Relaxed structures: In7P2As3Sb2

A uniaxial stress strained In7P2As3Sb2 along [0001]. Positive strain is tensile. Indices refer to the conventional cell of the ordered crystal (R3m). The atoms and the rest of the lattice relaxed, so that the only stress is the imposed one.

In7P2As3Sb2 (R3m), relaxed in PBEsol (VASP):
{"group": "R3m", "cell": {"a": 4.349, "c": 74.789}, "sites": [["As", "3a", 0, 0, 0.0354], ["As", "3a", 0, 0, 0.4678], ["As", "3a", 0, 0, 0.8921], ["In", "3a", 0, 0, 0.0002], ["In", "3a", 0, 0, 0.1459], ["In", "3a", 0, 0, 0.281], ["In", "3a", 0, 0, 0.4327], ["In", "3a", 0, 0, 0.5702], ["In", "3a", 0, 0, 0.7135], ["In", "3a", 0, 0, 0.8568], ["P", "3a", 0, 0, 0.1801], ["P", "3a", 0, 0, 0.6044], ["Sb", "3a", 0, 0, 0.3187], ["Sb", "3a", 0, 0, 0.7511]]}

In7P2As3Sb2 (R3m), +0.5% uniaxial strain along [0001], relaxed in r2SCAN (VASP):
{"group": "R3m", "cell": {"a": 4.363, "c": 75.483}, "sites": [["As", "3a", 0, 0, 0.108], ["As", "3a", 0, 0, 0.5323], ["As", "3a", 0, 0, 0.9646], ["In", "3a", 0, 0, 0.1432], ["In", "3a", 0, 0, 0.2864], ["In", "3a", 0, 0, 0.4298], ["In", "3a", 0, 0, 0.5673], ["In", "3a", 0, 0, 0.7188], ["In", "3a", 0, 0, 0.8541], ["In", "3a", 0, 0, 0.9997], ["P", "3a", 0, 0, 0.3957], ["P", "3a", 0, 0, 0.8201], ["Sb", "3a", 0, 0, 0.2488], ["Sb", "3a", 0, 0, 0.6812]]}

In7P2As3Sb2 (R3m), +0.5% uniaxial strain along [0001], relaxed in PBEsol (VASP):
{"group": "R3m", "cell": {"a": 4.343, "c": 75.162}, "sites": [["As", "3a", 0, 0, 0.0353], ["As", "3a", 0, 0, 0.4677], ["As", "3a", 0, 0, 0.892], ["In", "3a", 0, 0, 0.0003], ["In", "3a", 0, 0, 0.146], ["In", "3a", 0, 0, 0.2811], ["In", "3a", 0, 0, 0.4328], ["In", "3a", 0, 0, 0.5702], ["In", "3a", 0, 0, 0.7136], ["In", "3a", 0, 0, 0.8568], ["P", "3a", 0, 0, 0.18], ["P", "3a", 0, 0, 0.6043], ["Sb", "3a", 0, 0, 0.3187], ["Sb", "3a", 0, 0, 0.7511]]}

In7P2As3Sb2 (R3m), +1% uniaxial strain along [0001], relaxed in r2SCAN (VASP):
{"group": "R3m", "cell": {"a": 4.358, "c": 75.858}, "sites": [["As", "3a", 0, 0, 0.108], ["As", "3a", 0, 0, 0.5324], ["As", "3a", 0, 0, 0.9647], ["In", "3a", 0, 0, 0.1431], ["In", "3a", 0, 0, 0.2864], ["In", "3a", 0, 0, 0.4298], ["In", "3a", 0, 0, 0.5672], ["In", "3a", 0, 0, 0.7188], ["In", "3a", 0, 0, 0.8541], ["In", "3a", 0, 0, 0.9996], ["P", "3a", 0, 0, 0.3958], ["P", "3a", 0, 0, 0.8201], ["Sb", "3a", 0, 0, 0.2489], ["Sb", "3a", 0, 0, 0.6812]]}

In7P2As3Sb2 (R3m), +1% uniaxial strain along [0001], relaxed in PBEsol (VASP):
{"group": "R3m", "cell": {"a": 4.338, "c": 75.536}, "sites": [["As", "3a", 0, 0, 0.108], ["As", "3a", 0, 0, 0.5323], ["As", "3a", 0, 0, 0.9647], ["In", "3a", 0, 0, 0.1431], ["In", "3a", 0, 0, 0.2864], ["In", "3a", 0, 0, 0.4297], ["In", "3a", 0, 0, 0.5672], ["In", "3a", 0, 0, 0.7189], ["In", "3a", 0, 0, 0.854], ["In", "3a", 0, 0, 0.9996], ["P", "3a", 0, 0, 0.3957], ["P", "3a", 0, 0, 0.82], ["Sb", "3a", 0, 0, 0.2489], ["Sb", "3a", 0, 0, 0.6813]]}

In7P2As3Sb2 (R3m), +1.5% uniaxial strain along [0001], relaxed in r2SCAN (VASP):
{"group": "R3m", "cell": {"a": 4.353, "c": 76.234}, "sites": [["As", "3a", 0, 0, 0.0353], ["As", "3a", 0, 0, 0.4676], ["As", "3a", 0, 0, 0.8919], ["In", "3a", 0, 0, 0.0004], ["In", "3a", 0, 0, 0.146], ["In", "3a", 0, 0, 0.2813], ["In", "3a", 0, 0, 0.4328], ["In", "3a", 0, 0, 0.5703], ["In", "3a", 0, 0, 0.7137], ["In", "3a", 0, 0, 0.8569], ["P", "3a", 0, 0, 0.1799], ["P", "3a", 0, 0, 0.6042], ["Sb", "3a", 0, 0, 0.3188], ["Sb", "3a", 0, 0, 0.7511]]}

In7P2As3Sb2 (R3m), +1.5% uniaxial strain along [0001], relaxed in PBEsol (VASP):
{"group": "R3m", "cell": {"a": 4.333, "c": 75.91}, "sites": [["As", "3a", 0, 0, 0.1081], ["As", "3a", 0, 0, 0.5324], ["As", "3a", 0, 0, 0.9647], ["In", "3a", 0, 0, 0.1431], ["In", "3a", 0, 0, 0.2863], ["In", "3a", 0, 0, 0.4297], ["In", "3a", 0, 0, 0.5671], ["In", "3a", 0, 0, 0.7188], ["In", "3a", 0, 0, 0.854], ["In", "3a", 0, 0, 0.9996], ["P", "3a", 0, 0, 0.3958], ["P", "3a", 0, 0, 0.8201], ["Sb", "3a", 0, 0, 0.249], ["Sb", "3a", 0, 0, 0.6813]]}

In7P2As3Sb2 (R3m), +1.5% uniaxial strain along [0001], other dimensions held, relaxed in r2SCAN (VASP):
{"group": "R3m", "cell": {"a": 4.368, "c": 76.234}, "sites": [["As", "3a", 0, 0, 0.0353], ["As", "3a", 0, 0, 0.4676], ["As", "3a", 0, 0, 0.892], ["In", "3a", 0, 0, 0.0004], ["In", "3a", 0, 0, 0.1459], ["In", "3a", 0, 0, 0.2813], ["In", "3a", 0, 0, 0.4328], ["In", "3a", 0, 0, 0.5702], ["In", "3a", 0, 0, 0.7136], ["In", "3a", 0, 0, 0.8569], ["P", "3a", 0, 0, 0.1799], ["P", "3a", 0, 0, 0.6042], ["Sb", "3a", 0, 0, 0.3188], ["Sb", "3a", 0, 0, 0.7511]]}

In7P2As3Sb2 (R3m), +1.5% uniaxial strain along [0001], other dimensions held, relaxed in PBEsol (VASP):
{"group": "R3m", "cell": {"a": 4.349, "c": 75.91}, "sites": [["As", "3a", 0, 0, 0.1081], ["As", "3a", 0, 0, 0.5324], ["As", "3a", 0, 0, 0.9647], ["In", "3a", 0, 0, 0.1431], ["In", "3a", 0, 0, 0.2864], ["In", "3a", 0, 0, 0.4297], ["In", "3a", 0, 0, 0.5672], ["In", "3a", 0, 0, 0.7188], ["In", "3a", 0, 0, 0.854], ["In", "3a", 0, 0, 0.9996], ["P", "3a", 0, 0, 0.3958], ["P", "3a", 0, 0, 0.8201], ["Sb", "3a", 0, 0, 0.2489], ["Sb", "3a", 0, 0, 0.6813]]}
